Crystal record: ZnP2 (P-3m1)

This crystal was modelled from HgP2 (P-3m1) by replacing Hg by Zn.

Method
r2SCAN+rVV10: meta-GGA DFT (our DFT code), gave the structure
HSE06: hybrid DFT (VASP), at the r2SCAN+rVV10 geometry
rVV10: plane-wave DFT (VASP), relaxed for itself

Computing times, on virtual CPUs of a shared AMD EPYC server
Method | k-points | One run
r2SCAN+rVV10 (our DFT code) | 13×13×5 | 18 s on 1 CPU
r2SCAN+rVV10 (VASP) | 13×13×5 | not given
rVV10 (VASP) | 13×13×5 | not given
MS2 (GPAW) | 13×13×5 | not given
HSE06 (VASP) | 14×14×6 | not given
RPA@r2SCAN (VASP) | n/a | not given
One run is the wall time to compute the 3-atom cell from scratch, at fixed geometry with those k-points, plus any analysis of its bands, orbitals and charges, which differs between methods. HSE06 (VASP) takes its exact exchange from every second k-point along each axis. The RPA's time for a cell covers about twenty starts of its program, on the primitive cell and several k-meshes, which count as one run.

The cell's proportions changed by 61% as it relaxed. The formation energy's elemental references include orthorhombic P. The Fermi velocity is from interpolated bands, which at times puts it 10 to 20% too low. HSE06 tends to make a metal's bands too wide and its moments too large, so a GGA is often nearer to measurement. The density of states is a broadened average over interpolated bands, and can be 20% or more from the value at the Fermi level itself.

Structure
The crystal is trigonal (P-3m1). Its primitive cell in POSCAR format:
ZnP2
1.0
3.3819 0 0
-1.691 2.9288 0
0 0 4.7311
P Zn
2 1
Direct
0.3333 0.6667 0.3611
0.6667 0.3333 0.6389
0 0 0

Properties
Property | r2SCAN+rVV10 | HSE06 | rVV10
Formation energy (eV/atom) | 0.108 | n/a | 0.134
Volume per atom (Å³) | 15.62 | n/a | 16.92
Bulk modulus (GPa) | n/a | n/a | 63
Density of states at E_F (states/eV per atom) | 0.27 | 0.25 | 0.30
Highest phonon at Γ (cm⁻¹) | 380 | n/a | 341
Mean Fermi velocity (10⁵ m/s) | 9.6 | 10.9 | 8.7

It has no band gap in r2SCAN+rVV10. It has none in HSE06 either. Local-orbital LDA in the program CP2K disagrees on the bulk modulus, giving 98 GPa. Local-orbital LDA in the program SIESTA has no result, as its relaxation didn't settle in 14 steps.

Experiment
A sample of this composition has been made, with a cell that fits P43212 (quoted by Shportko et al., 2016).

Stability
At 0 K, r2SCAN+rVV10 finds no imaginary vibration at the zone centre. In r2SCAN+rVV10 it is unstable against its elements. The RPA's numerical error is about 5 meV per atom in a crystal with a clear gap and 15 in one without, or at times three times that, so it doesn't resolve smaller differences. In RPA@r2SCAN (VASP), at the r2SCAN+rVV10 geometry, this crystal's formation energy from the elements is 0.144 eV/atom.